Relaxed structures: Hf4In2BN

Films of Hf4In2BN with (10-10) faces were cut to different thicknesses. Each has the bulk's composition, and bare surfaces. The in-plane lattice was held at the bulk's, and all atoms relaxed.

Hf4In2BN (P-3m1), relaxed in PBEsol:
{"group": "P-3m1", "cell": {"a": 3.321, "c": 14.631}, "sites": [["B", "1a", 0, 0, 0], ["Hf", "2d", "1/3", "2/3", 0.0867], ["Hf", "2d", "1/3", "2/3", 0.4198], ["In", "2d", "1/3", "2/3", 0.745], ["N", "1b", 0, 0, 0.5]]}

The (10-10) surface of Hf4In2BN (P-3m1), 5.8 Å film, relaxed in r2SCAN:
16
Lattice="3.3453 0 0 0 14.7217 0 0 0 17.7933" pbc="T T F"
In 0 10.231 5.409
Hf 0 2.088 7.148
Hf 0 5.375 7.396
B 1.673 0.603 7.476
N 1.673 6.749 7.564
Hf 0 8.261 7.935
In 1.673 11.023 7.986
Hf 0 13.732 8.025
Hf 1.673 0.989 9.768
In 0 3.699 9.808
Hf 1.673 6.461 9.859
N 0 7.972 10.229
B 0 14.119 10.317
Hf 1.673 9.347 10.397
Hf 1.673 12.634 10.646
In 1.673 4.491 12.384

The (10-10) surface of Hf4In2BN (P-3m1), 5.8 Å film, relaxed in PBEsol:
16
Lattice="3.3208 0 0 0 14.6312 0 0 0 17.7933" pbc="T T F"
In 0 10.182 5.44
Hf 0 2.071 7.171
Hf 0 5.35 7.397
B 1.66 0.579 7.47
N 1.66 6.731 7.572
Hf 0 8.213 7.941
In 1.66 10.953 8.001
Hf 0 13.637 8.042
Hf 1.66 0.995 9.751
In 0 3.678 9.792
Hf 1.66 6.418 9.852
N 0 7.901 10.221
B 0 14.052 10.324
Hf 1.66 9.282 10.396
Hf 1.66 12.56 10.623
In 1.66 4.449 12.353

The (10-10) surface of Hf4In2BN (P-3m1), 8.6 Å film, relaxed in r2SCAN:
24
Lattice="3.3453 0 0 0 14.7217 0 0 0 20.6693" pbc="T T F"
In 0 10.923 6.432
Hf 0 1.794 6.699
Hf 0 5.714 6.899
B 1.673 0.413 7.282
N 1.673 7.007 7.446
Hf 0 13.7 8.218
Hf 0 8.322 8.265
In 0 3.712 8.933
In 1.673 10.965 9.079
Hf 1.673 1.316 9.495
Hf 1.673 6.103 9.564
B 0 0 10.335
N 0 7.361 10.335
Hf 1.673 8.619 11.105
Hf 1.673 13.406 11.174
In 1.673 3.756 11.591
In 0 11.01 11.736
Hf 0 6.4 12.404
Hf 0 1.021 12.451
N 1.673 7.714 13.223
B 1.673 14.309 13.387
Hf 0 9.008 13.77
Hf 0 12.928 13.97
In 0 3.799 14.238

The (10-10) surface of Hf4In2BN (P-3m1), 8.6 Å film, relaxed in PBEsol:
24
Lattice="3.3208 0 0 0 14.6312 0 0 0 20.6693" pbc="T T F"
In 0 10.876 6.471
Hf 0 1.763 6.715
Hf 0 5.704 6.909
B 1.66 0.377 7.303
N 1.66 7 7.466
Hf 0 13.595 8.248
Hf 0 8.28 8.285
In 0 3.689 8.917
In 1.66 10.9 9.112
Hf 1.66 1.308 9.488
Hf 1.66 6.067 9.556
B 0 0 10.335
N 0 7.316 10.335
Hf 1.66 8.564 11.113
Hf 1.66 13.323 11.181
In 1.66 3.731 11.557
In 0 10.942 11.752
Hf 0 1.037 12.421
Hf 0 6.351 12.385
N 1.66 7.631 13.204
B 1.66 14.254 13.366
Hf 0 8.928 13.76
Hf 0 12.868 13.954
In 0 3.756 14.198

The (10-10) surface of Hf4In2BN (P-3m1), 11.5 Å film, relaxed in r2SCAN:
32
Lattice="3.3453 0 0 0 14.7217 0 0 0 23.5453" pbc="T T F"
In 0 10.944 6.543
Hf 0 1.531 6.57
Hf 0 6.041 6.789
B 1.673 0.222 7.21
N 1.673 7.213 7.464
Hf 0 13.594 8.266
Hf 0 8.443 8.425
In 0 3.75 8.491
Hf 1.673 1.306 9.345
In 1.673 10.982 9.293
Hf 1.673 6.117 9.495
B 0 0.018 10.293
N 0 7.347 10.379
Hf 1.673 13.466 11.233
Hf 1.673 8.561 11.267
In 1.673 3.713 11.373
In 0 11.009 12.172
Hf 0 1.256 12.313
Hf 0 6.16 12.279
N 1.673 7.375 13.167
B 1.673 14.704 13.252
Hf 0 8.605 14.05
Hf 0 13.415 14.2
In 0 3.739 14.253
Hf 1.673 6.278 15.12
In 1.673 10.971 15.054
Hf 1.673 1.127 15.279
N 0 7.509 16.082
B 0 14.499 16.335
Hf 1.673 8.681 16.756
In 1.673 3.778 17.002
Hf 1.673 13.191 16.976

The (10-10) surface of Hf4In2BN (P-3m1), 11.5 Å film, relaxed in PBEsol:
32
Lattice="3.3208 0 0 0 14.6312 0 0 0 23.5453" pbc="T T F"
Hf 0 1.517 6.612
In 0 10.894 6.586
Hf 0 5.999 6.822
B 1.66 0.194 7.248
N 1.66 7.19 7.506
Hf 0 13.496 8.306
Hf 0 8.395 8.44
In 0 3.723 8.539
In 1.66 10.914 9.322
Hf 1.66 1.297 9.357
Hf 1.66 6.084 9.511
B 0 0.015 10.309
N 0 7.307 10.382
Hf 1.66 13.373 11.243
Hf 1.66 8.509 11.274
In 1.66 3.691 11.376
In 0 10.94 12.17
Hf 0 1.258 12.302
Hf 0 6.123 12.271
N 1.66 7.324 13.163
B 1.66 14.616 13.236
Hf 0 8.548 14.034
In 0 3.717 14.223
Hf 0 13.334 14.189
In 1.66 10.909 15.007
Hf 1.66 6.236 15.106
Hf 1.66 1.136 15.24
N 0 7.441 16.039
B 0 14.437 16.297
Hf 1.66 8.632 16.723
Hf 1.66 13.114 16.934
In 1.66 3.737 16.959

The (10-10) surface of Hf4In2BN (P-3m1), 14.4 Å film, relaxed in r2SCAN:
40
Lattice="3.3453 0 0 0 14.7217 0 0 0 26.4213" pbc="T T F"
Hf 0 1.574 6.542
In 0 10.925 6.568
Hf 0 6.032 6.794
B 1.673 0.242 7.152
N 1.673 7.212 7.479
Hf 0 13.598 8.198
Hf 0 8.447 8.432
In 0 3.761 8.538
Hf 1.673 1.3 9.293
In 1.673 10.984 9.307
Hf 1.673 6.139 9.508
B 0 0.009 10.237
N 0 7.361 10.398
Hf 1.673 13.473 11.202
In 1.673 3.728 11.331
Hf 1.673 8.556 11.307
Hf 0 1.258 12.225
In 0 11.016 12.199
Hf 0 6.151 12.302
B 1.673 0 13.211
N 1.673 7.361 13.211
Hf 0 8.57 14.119
In 0 3.705 14.222
Hf 0 13.464 14.196
Hf 1.673 6.166 15.114
In 1.673 10.994 15.091
Hf 1.673 1.248 15.219
N 0 7.36 16.023
B 0 14.713 16.184
Hf 1.673 8.583 16.913
In 1.673 3.737 17.114
Hf 1.673 13.422 17.128
In 0 10.961 17.884
Hf 0 6.275 17.989
Hf 0 1.124 18.223
N 1.673 7.51 18.942
B 1.673 14.48 19.269
Hf 0 8.69 19.627
In 0 3.797 19.853
Hf 0 13.147 19.879

The (10-10) surface of Hf4In2BN (P-3m1), 14.4 Å film, relaxed in PBEsol:
40
Lattice="3.3208 0 0 0 14.6312 0 0 0 26.4213" pbc="T T F"
Hf 0 1.561 6.591
In 0 10.871 6.616
Hf 0 6.001 6.832
B 1.66 0.215 7.198
N 1.66 7.192 7.526
Hf 0 13.501 8.248
Hf 0 8.397 8.461
In 0 3.738 8.586
Hf 1.66 1.293 9.314
In 1.66 10.917 9.349
Hf 1.66 6.107 9.531
B 0 0.01 10.262
N 0 7.319 10.413
Hf 1.66 13.385 11.221
In 1.66 3.704 11.342
Hf 1.66 8.505 11.325
Hf 0 1.257 12.23
In 0 10.951 12.208
Hf 0 6.116 12.306
B 1.66 0 13.211
N 1.66 7.316 13.211
Hf 0 8.515 14.115
In 0 3.681 14.213
Hf 0 13.374 14.191
Hf 1.66 6.126 15.096
In 1.66 10.928 15.079
Hf 1.66 1.246 15.201
N 0 7.312 16.008
B 0 14.622 16.159
Hf 1.66 8.524 16.89
In 1.66 3.714 17.072
Hf 1.66 13.339 17.108
In 0 10.893 17.835
Hf 0 6.234 17.96
Hf 0 1.13 18.173
N 1.66 7.439 18.896
B 1.66 14.417 19.223
Hf 0 8.63 19.59
In 0 3.76 19.805
Hf 0 13.071 19.83
